Relaxed structures: Sr2HfRuO6

Biaxial strain was applied to Sr2HfRuO6 in the (001) plane. Positive strain is tensile. Indices refer to the conventional cell of the ordered crystal (C2/m). The atoms and the rest of the lattice relaxed, so that the only stress is the imposed one.

Sr2HfRuO6 (C2/m), spin-polarized, relaxed in r2SCAN (VASP):
{"group": "C2/m", "cell": {"a": 9.799, "b": 5.652, "c": 5.703, "beta": 125.45}, "sites": [["Hf", "2c", 0, 0, 0.5], ["O", "4i", 0.2458, 0.5, 0.2977], ["O", "8j", 0.0271, 0.2536, 0.7809], ["Ru", "2b", 0, 0.5, 0], ["Sr", "4i", 0.2488, 0, 0.2458]]}

Sr2HfRuO6 (C2/m), +1.5% biaxial strain in the (001) plane, spin-polarized, relaxed in r2SCAN (VASP):
{"group": "C2/m", "cell": {"a": 9.71, "b": 5.738, "c": 5.667, "beta": 124.24}, "sites": [["Hf", "2c", 0, 0, 0.5], ["O", "4i", 0.2468, 0.5, 0.2], ["O", "8j", 0.0256, 0.2541, 0.2715], ["Ru", "2b", 0, 0.5, 0], ["Sr", "4i", 0.2471, 0.5, 0.7456]]}

Sr2HfRuO6 (C2/m), +1.5% biaxial strain in the (001) plane, spin-polarized, relaxed in PBEsol (Quantum ESPRESSO):
{"group": "C2/m", "cell": {"a": 9.675, "b": 5.71, "c": 5.644, "beta": 124.34}, "sites": [["Hf", "2c", 0, 0, 0.5], ["O", "4i", 0.2459, 0.5, 0.1931], ["O", "8j", 0.0283, 0.2551, 0.2736], ["Ru", "2b", 0, 0.5, 0], ["Sr", "4i", 0.2475, 0.5, 0.7444]]}

Sr2HfRuO6 (C2/m), +3% biaxial strain in the (001) plane, spin-polarized, relaxed in r2SCAN (VASP):
{"group": "C2/m", "cell": {"a": 9.62, "b": 5.823, "c": 5.637, "beta": 122.9}, "sites": [["Hf", "2c", 0, 0, 0.5], ["O", "4i", 0.2477, 0.5, 0.2052], ["O", "8j", 0.0244, 0.2545, 0.27], ["Ru", "2b", 0, 0.5, 0], ["Sr", "4i", 0.2433, 0.5, 0.7433]]}

Sr2HfRuO6 (C2/m), +3% biaxial strain in the (001) plane, spin-polarized, relaxed in PBEsol (Quantum ESPRESSO):
{"group": "C2/m", "cell": {"a": 9.582, "b": 5.794, "c": 5.618, "beta": 123.02}, "sites": [["Hf", "2c", 0, 0, 0.5], ["O", "4i", 0.2467, 0.5, 0.1985], ["O", "8j", 0.0263, 0.2559, 0.2717], ["Ru", "2b", 0, 0.5, 0], ["Sr", "4i", 0.2434, 0.5, 0.7417]]}

Sr2HfRuO6 (C2/m), +4.5% biaxial strain in the (001) plane, spin-polarized, relaxed in r2SCAN (VASP):
{"group": "C2/m", "cell": {"a": 9.541, "b": 5.908, "c": 5.616, "beta": 121.62}, "sites": [["Hf", "2c", 0, 0, 0.5], ["O", "4i", 0.2483, 0.5, 0.2098], ["O", "8j", 0.023, 0.2549, 0.2687], ["Ru", "2b", 0, 0.5, 0], ["Sr", "4i", 0.2399, 0.5, 0.741]]}

Sr2HfRuO6 (C2/m), +4.5% biaxial strain in the (001) plane, spin-polarized, relaxed in PBEsol (Quantum ESPRESSO):
{"group": "C2/m", "cell": {"a": 9.497, "b": 5.879, "c": 5.595, "beta": 121.72}, "sites": [["Hf", "2c", 0, 0, 0.5], ["O", "4i", 0.2473, 0.5, 0.2037], ["O", "8j", 0.0243, 0.2567, 0.2699], ["Ru", "2b", 0, 0.5, 0], ["Sr", "4i", 0.2394, 0.5, 0.7392]]}

Sr2HfRuO6 (C2/m), +4.5% biaxial strain in the (001) plane, other dimensions held, spin-polarized, relaxed in r2SCAN (VASP):
{"group": "C2/m", "cell": {"a": 9.868, "b": 5.908, "c": 5.79, "beta": 123.65}, "sites": [["Hf", "2c", 0, 0, 0.5], ["O", "4i", 0.2473, 0.5, 0.2115], ["O", "8j", 0.0197, 0.2539, 0.2663], ["Ru", "2b", 0, 0.5, 0], ["Sr", "4i", 0.2451, 0.5, 0.7467]]}

Sr2HfRuO6 (C2/m), +4.5% biaxial strain in the (001) plane, other dimensions held, spin-polarized, relaxed in PBEsol (Quantum ESPRESSO):
{"group": "C2/m", "cell": {"a": 9.824, "b": 5.879, "c": 5.761, "beta": 123.7}, "sites": [["Hf", "2c", 0, 0, 0.5], ["O", "4i", 0.2463, 0.5, 0.2051], ["O", "8j", 0.0217, 0.2555, 0.2677], ["Ru", "2b", 0, 0.5, 0], ["Sr", "4i", 0.2449, 0.5, 0.7452]]}
